Crystal record: Ti2V4TaNbSi8 (Amm2)

Ti2V4TaNbSi8 was derived from TiV2NbSi4 (Pmm2; itself made from TiSi by substitution) by replacing 50% of the Nb by Ta in an ordered pattern.

How was it computed?
GPAW relaxed the cell in PBEsol, with GPAW's PBE PAW data sets, plane waves to 550 eV, Gaussian smearing of 0.1 eV. That geometry also served for r2SCAN (VASP). A copy was also relaxed with the machine-learned potential PET-MAD-S 1.6.

Computing times, on virtual CPUs of a shared Intel Xeon server
Method | k-points | One run
PBEsol (GPAW) | 7×7×4 | 3.2 min on 8 CPUs
r2SCAN (VASP) | 7×7×4 | not given
PET-MAD-S 1.6 | n/a | under 1 s on 1 CPU
One run is the wall time to compute the 16-atom cell from scratch, at fixed geometry with those k-points, plus any analysis of its bands, orbitals and charges, which differs between methods.

The density of states is a broadened average over interpolated bands, and can be 20% or more from the value at the Fermi level itself. The k-mesh alone can make changes of about 3% in the density of states, so its trend here is hardly resolved.

What does the calculation predict?
Method | Formation energy (eV/atom) | Volume per atom (Å³) | Bulk modulus (GPa) | Density of states within 0.4 eV of E_F (states/eV per atom)
PBEsol | −0.433 | 14.08 | n/a | 0.62
PET-MAD-S 1.6 | −0.349 | 14.07 | 157 | n/a
r2SCAN | n/a | n/a | n/a | 0.55

It has no band gap in PBEsol, and the states at the Fermi level are mainly V d.

What is known of its stability?
At 0 K, PET-MAD-S 1.6 finds no imaginary vibration in a supercell of 64 atoms.

Where are the atoms?
The crystal is orthorhombic (Amm2). Its primitive cell in POSCAR format:
Ti2V4TaNbSi8
1.0
-2.9893 0 -4.721
2.9893 0 -4.721
0 -7.9822 0
Si Ti V Ta Nb
8 2 4 1 1
Direct
0.6948 0.6948 0.2475
0.1958 0.1958 0.2476
0.6948 0.6948 0.7525
0.1958 0.1958 0.7524
0.6795 0.1792 0.7528
0.1792 0.6795 0.7528
0.6795 0.1792 0.2472
0.1792 0.6795 0.2472
0.0129 0.0129 0
0.5126 0.5126 0
0.5112 0.0103 0.5
0.0103 0.5112 0.5
0.5112 0.0108 0
0.0108 0.5112 0
0.0132 0.0132 0.5
0.5131 0.5131 0.5